Computed properties of TaMo7 (R-3m)

The starting structure is a calculated one from the Alexandria database (agm003264792).

Structure relaxed by r2SCAN in our DFT code. Also run on that structure: the hybrid HSE06 (our DFT code). Relaxed separately: PBEsol (our DFT code) and the machine-learned potential PET-OMat-S.

Computing times, on virtual CPUs of a shared AMD EPYC server
Method | k-points | One run
r2SCAN (our DFT code) | 10×10×10 | 51 s on 2 CPUs
r2SCAN (VASP) | 10×10×10 | not given
PBEsol (our DFT code) | 10×10×10 | 58 s on 1 CPU
r2SCAN+D3(BJ) (our DFT code) | 10×10×10 | 68 s on 1 CPU
HSE06 (our DFT code) | 10×10×10 | 69 s on 16 CPUs
HSE12s (our DFT code) | 10×10×10 | 96 s on 16 CPUs
PET-OMat-S | n/a | under 1 s on 1 CPU
One run is the wall time to compute the 8-atom cell from scratch, at fixed geometry with those k-points, plus any analysis of its bands, orbitals and charges, which differs between methods.

HSE06 tends to make a metal's bands too wide and its moments too large, so a GGA is often nearer to measurement. The density of states is a broadened average over interpolated bands, and can be 20% or more from the value at the Fermi level itself.

Property | Method and value
Formation energy (eV/atom) | r2SCAN gives −0.070, PBEsol gives −0.068, PET-OMat-S gives −0.063
Volume per atom (Å³) | r2SCAN gives 15.88, PBEsol gives 15.57, PET-OMat-S gives 16.05
Bulk modulus (GPa) | PBEsol gives 273, PET-OMat-S gives 242
Density of states at E_F (states/eV per atom) | r2SCAN gives 0.45, HSE06 gives 0.38, PBEsol gives 0.47
Shear modulus (GPa) | PBEsol gives 127, PET-OMat-S gives 105
Debye temperature from elasticity (K) | PBEsol gives 444, PET-OMat-S gives 407
Highest phonon at Γ (cm⁻¹) | PBEsol gives 234, PET-OMat-S gives 222

It has no band gap in r2SCAN, and the states at the Fermi level are mainly Mo d. It has none in HSE06 or HSE12s either.

At 0 K, PBEsol finds no imaginary vibration at the zone centre.

The crystal is trigonal (R-3m). Its primitive cell in POSCAR format:
TaMo7
1.0
4.4794 0 0
-2.2397 -3.8793 0
0 2.5862 -7.312
Mo Ta
7 1
Direct
0.5 0 0.5
0.8736 0.7473 0.6209
0.1264 0.2527 0.3791
0.7502 0.5004 0.2506
0.2498 0.4996 0.7494
0.6236 0.2471 0.8707
0.3764 0.7529 0.1293
0 0 0